Relaxed structures: SrCaSn2O6

In SrCaSn2O6, every Sn atom was replaced by Zr or Ru. Each began in the structure of SrCaSn2O6, and the atoms and the lattice relaxed within its symmetry.

SrCaSn2O6 (P4/mmm), unstable to distortion according to a learned potential, relaxed in r2SCAN (VASP):
{"group": "P4/mmm", "cell": {"a": 5.721, "c": 4.044}, "sites": [["Ca", "1d", 0.5, 0.5, 0.5], ["O", "2e", 0, 0.5, 0.5], ["O", "4j", 0.2525, 0.2525, 0], ["Sn", "2f", 0, 0.5, 0], ["Sr", "1b", 0, 0, 0.5]]}

SrCaSn2O6 (P4/mmm), unstable to distortion according to a learned potential, relaxed in SCAN (VASP):
{"group": "P4/mmm", "cell": {"a": 5.71, "c": 4.036}, "sites": [["Ca", "1d", 0.5, 0.5, 0.5], ["O", "2e", 0, 0.5, 0.5], ["O", "4j", 0.2524, 0.2524, 0], ["Sn", "2f", 0, 0.5, 0], ["Sr", "1b", 0, 0, 0.5]]}

SrCaZr2O6 (P4/mmm), unstable to distortion according to a learned potential, relaxed in r2SCAN (VASP):
{"group": "P4/mmm", "cell": {"a": 5.845, "c": 4.132}, "sites": [["Ca", "1d", 0.5, 0.5, 0.5], ["O", "2e", 0, 0.5, 0.5], ["O", "4j", 0.2514, 0.2514, 0], ["Sr", "1b", 0, 0, 0.5], ["Zr", "2f", 0, 0.5, 0]]}

SrCaRu2O6 (P4/mmm), spin-polarized, unstable to distortion according to a learned potential, relaxed in r2SCAN (VASP):
{"group": "P4/mmm", "cell": {"a": 5.538, "c": 3.927}, "sites": [["Ca", "1d", 0.5, 0.5, 0.5], ["O", "2e", 0, 0.5, 0.5], ["O", "4j", 0.2544, 0.2544, 0], ["Ru", "2f", 0, 0.5, 0], ["Sr", "1b", 0, 0, 0.5]]}

SrCaRu2O6 (P4/mmm), spin-polarized, unstable to distortion according to a learned potential, relaxed in PBEsol (VASP) (doubtful):
{"group": "P4/mmm", "cell": {"a": 5.511, "c": 3.875}, "sites": [["Ca", "1d", 0.5, 0.5, 0.5], ["O", "2e", 0, 0.5, 0.5], ["O", "4j", 0.2546, 0.2546, 0], ["Ru", "2f", 0, 0.5, 0], ["Sr", "1b", 0, 0, 0.5]]}

SrCaRu2O6 (P4/mmm), spin-polarized, unstable to distortion according to a learned potential, relaxed in SCAN (VASP) (doubtful):
{"group": "P4/mmm", "cell": {"a": 5.518, "c": 3.896}, "sites": [["Ca", "1d", 0.5, 0.5, 0.5], ["O", "2e", 0, 0.5, 0.5], ["O", "4j", 0.2542, 0.2542, 0], ["Ru", "2f", 0, 0.5, 0], ["Sr", "1b", 0, 0, 0.5]]}

SrCaRu2O6 (P4/mmm), held on the lattice of SrCaSn2O6, spin-polarized, relaxed in r2SCAN (VASP):
{"group": "P4/mmm", "cell": {"a": 5.721, "c": 4.044}, "sites": [["Ca", "1d", 0.5, 0.5, 0.5], ["O", "2e", 0, 0.5, 0.5], ["O", "4j", 0.2534, 0.2534, 0], ["Ru", "2f", 0, 0.5, 0], ["Sr", "1b", 0, 0, 0.5]]}

SrCaRu2O6 (P4/mmm), held on the lattice of SrCaSn2O6, spin-polarized, relaxed in PBEsol (VASP):
{"group": "P4/mmm", "cell": {"a": 5.719, "c": 4.042}, "sites": [["Ca", "1d", 0.5, 0.5, 0.5], ["O", "2e", 0, 0.5, 0.5], ["O", "4j", 0.2537, 0.2537, 0], ["Ru", "2f", 0, 0.5, 0], ["Sr", "1b", 0, 0, 0.5]]}
